Relaxed structures: La6As2PSb3

In La6As2PSb3, every La atom was replaced by Sc, Y, Gd or Lu. Each began in the structure of La6As2PSb3, and the atoms and the lattice relaxed within its symmetry.

La6As2PSb3 (C2/m), relaxed in PBEsol (our DFT code):
{"group": "C2/m", "cell": {"a": 7.635, "b": 13.222, "c": 7.707, "beta": 109.28}, "sites": [["As", "4h", 0, 0.1664, 0.5], ["La", "4i", 0.2483, 0, 0.7335], ["La", "8j", 0.2422, 0.3353, 0.7324], ["P", "2d", 0, 0.5, 0.5], ["Sb", "2a", 0, 0, 0], ["Sb", "4g", 0, 0.3318, 0]]}

La6As2PSb3 (C2/m), relaxed in HSE12 (our DFT code):
{"group": "C2/m", "cell": {"a": 7.739, "b": 13.404, "c": 7.792, "beta": 109.34}, "sites": [["As", "4h", 0, 0.1665, 0.5], ["La", "4i", 0.2485, 0, 0.7346], ["La", "8j", 0.2427, 0.3352, 0.7337], ["P", "2d", 0, 0.5, 0.5], ["Sb", "2a", 0, 0, 0], ["Sb", "4g", 0, 0.3321, 0]]}

La6As2PSb3 (C2/m), relaxed in optB88-vdW (CP2K):
{"group": "C2/m", "cell": {"a": 7.765, "b": 13.449, "c": 7.836, "beta": 109.29}, "sites": [["As", "4h", 0, 0.1665, 0.5], ["La", "4i", 0.2483, 0, 0.7334], ["La", "8j", 0.2422, 0.3353, 0.7323], ["P", "2d", 0, 0.5, 0.5], ["Sb", "2a", 0, 0, 0], ["Sb", "4g", 0, 0.332, 0]]}

Sc6As2PSb3 (C2/m), relaxed in PBEsol (our DFT code):
{"group": "C2/m", "cell": {"a": 6.766, "b": 11.715, "c": 6.939, "beta": 108.95}, "sites": [["As", "4h", 0, 0.1662, 0.5], ["P", "2d", 0, 0.5, 0.5], ["Sb", "2a", 0, 0, 0], ["Sb", "4g", 0, 0.3307, 0], ["Sc", "4i", 0.2482, 0, 0.727], ["Sc", "8j", 0.2384, 0.3362, 0.724]]}

Sc6As2PSb3 (C2/m), relaxed in HSE12 (our DFT code):
{"group": "C2/m", "cell": {"a": 6.863, "b": 11.878, "c": 6.973, "beta": 109.13}, "sites": [["As", "4h", 0, 0.1663, 0.5], ["P", "2d", 0, 0.5, 0.5], ["Sb", "2a", 0, 0, 0], ["Sb", "4g", 0, 0.3312, 0], ["Sc", "4i", 0.2484, 0, 0.7292], ["Sc", "8j", 0.2395, 0.336, 0.7269]]}

Y6As2PSb3 (C2/m), relaxed in HSE06 (our DFT code):
{"group": "C2/m", "cell": {"a": 7.287, "b": 12.622, "c": 7.37, "beta": 109.24}, "sites": [["As", "4h", 0, 0.1664, 0.5], ["P", "2d", 0, 0.5, 0.5], ["Sb", "2a", 0, 0, 0], ["Sb", "4g", 0, 0.3317, 0], ["Y", "4i", 0.2485, 0, 0.7325], ["Y", "8j", 0.2414, 0.3355, 0.7309]]}

Y6As2PSb3 (C2/m), relaxed in HSE12 (our DFT code):
{"group": "C2/m", "cell": {"a": 7.292, "b": 12.631, "c": 7.365, "beta": 109.27}, "sites": [["As", "4h", 0, 0.1665, 0.5], ["P", "2d", 0, 0.5, 0.5], ["Sb", "2a", 0, 0, 0], ["Sb", "4g", 0, 0.3318, 0], ["Y", "4i", 0.2486, 0, 0.7329], ["Y", "8j", 0.2416, 0.3355, 0.7313]]}

Gd6As2PSb3 (C2/m), spin-polarized, relaxed in HSE06 (our DFT code):
{"group": "C2/m", "cell": {"a": 7.378, "b": 12.774, "c": 7.452, "beta": 109.26}, "sites": [["As", "4h", 0, 0.1664, 0.5], ["Gd", "4i", 0.2485, 0, 0.7328], ["Gd", "8j", 0.2416, 0.3355, 0.7313], ["P", "2d", 0, 0.5, 0.5], ["Sb", "2a", 0, 0, 0], ["Sb", "4g", 0, 0.3318, 0]]}

Gd6As2PSb3 (C2/m), spin-polarized, relaxed in HSE12 (our DFT code):
{"group": "C2/m", "cell": {"a": 7.384, "b": 12.785, "c": 7.453, "beta": 109.27}, "sites": [["As", "4h", 0, 0.1665, 0.5], ["Gd", "4i", 0.2485, 0, 0.7331], ["Gd", "8j", 0.2417, 0.3354, 0.7316], ["P", "2d", 0, 0.5, 0.5], ["Sb", "2a", 0, 0, 0], ["Sb", "4g", 0, 0.3318, 0]]}

Lu6As2PSb3 (C2/m), relaxed in r2SCAN (our DFT code):
{"group": "C2/m", "cell": {"a": 7.127, "b": 12.338, "c": 7.217, "beta": 109.21}, "sites": [["As", "4h", 0, 0.1664, 0.5], ["Lu", "4i", 0.2483, 0, 0.731], ["Lu", "8j", 0.2407, 0.3357, 0.7293], ["P", "2d", 0, 0.5, 0.5], ["Sb", "2a", 0, 0, 0], ["Sb", "4g", 0, 0.3317, 0]]}

Lu6As2PSb3 (C2/m), relaxed in HSE06 (our DFT code):
{"group": "C2/m", "cell": {"a": 7.154, "b": 12.388, "c": 7.241, "beta": 109.22}, "sites": [["As", "4h", 0, 0.1664, 0.5], ["Lu", "4i", 0.2487, 0, 0.7318], ["Lu", "8j", 0.2408, 0.3358, 0.7299], ["P", "2d", 0, 0.5, 0.5], ["Sb", "2a", 0, 0, 0], ["Sb", "4g", 0, 0.3315, 0]]}

Lu6As2PSb3 (C2/m), relaxed in HSE12 (our DFT code):
{"group": "C2/m", "cell": {"a": 7.163, "b": 12.406, "c": 7.239, "beta": 109.26}, "sites": [["As", "4h", 0, 0.1664, 0.5], ["Lu", "4i", 0.2488, 0, 0.7322], ["Lu", "8j", 0.2411, 0.3357, 0.7304], ["P", "2d", 0, 0.5, 0.5], ["Sb", "2a", 0, 0, 0], ["Sb", "4g", 0, 0.3316, 0]]}

Lu6As2PSb3 (C2/m), relaxed in optB88-vdW (CP2K):
{"group": "C2/m", "cell": {"a": 7.148, "b": 12.339, "c": 7.223, "beta": 109.14}, "sites": [["As", "4h", 0, 0.1663, 0.5], ["Lu", "4i", 0.2478, 0, 0.7318], ["Lu", "8j", 0.2394, 0.3363, 0.7276], ["P", "2d", 0, 0.5, 0.5], ["Sb", "2a", 0, 0, 0], ["Sb", "4g", 0, 0.3311, 0]]}

Lu6As2PSb3 (C2/m), held on the lattice of La6As2PSb3, relaxed in PBEsol (our DFT code):
{"group": "C2/m", "cell": {"a": 7.635, "b": 13.222, "c": 7.707, "beta": 109.28}, "sites": [["As", "4h", 0, 0.1667, 0.5], ["Lu", "4i", 0.2494, 0, 0.7312], ["Lu", "8j", 0.2407, 0.3362, 0.7307], ["P", "2d", 0, 0.5, 0.5], ["Sb", "2a", 0, 0, 0], ["Sb", "4g", 0, 0.3325, 0]]}

Lu6As2PSb3 (C2/m), held on the lattice of La6As2PSb3, relaxed in HSE06 (our DFT code):
{"group": "C2/m", "cell": {"a": 7.735, "b": 13.397, "c": 7.792, "beta": 109.33}, "sites": [["As", "4h", 0, 0.1668, 0.5], ["Lu", "4i", 0.2499, 0, 0.7332], ["Lu", "8j", 0.2418, 0.3359, 0.7332], ["P", "2d", 0, 0.5, 0.5], ["Sb", "2a", 0, 0, 0], ["Sb", "4g", 0, 0.3328, 0]]}

Lu6As2PSb3 (C2/m), held on the lattice of La6As2PSb3, relaxed in HSE12 (our DFT code):
{"group": "C2/m", "cell": {"a": 7.74, "b": 13.404, "c": 7.791, "beta": 109.34}, "sites": [["As", "4h", 0, 0.1668, 0.5], ["Lu", "4i", 0.2499, 0, 0.7335], ["Lu", "8j", 0.242, 0.3359, 0.7336], ["P", "2d", 0, 0.5, 0.5], ["Sb", "2a", 0, 0, 0], ["Sb", "4g", 0, 0.3329, 0]]}
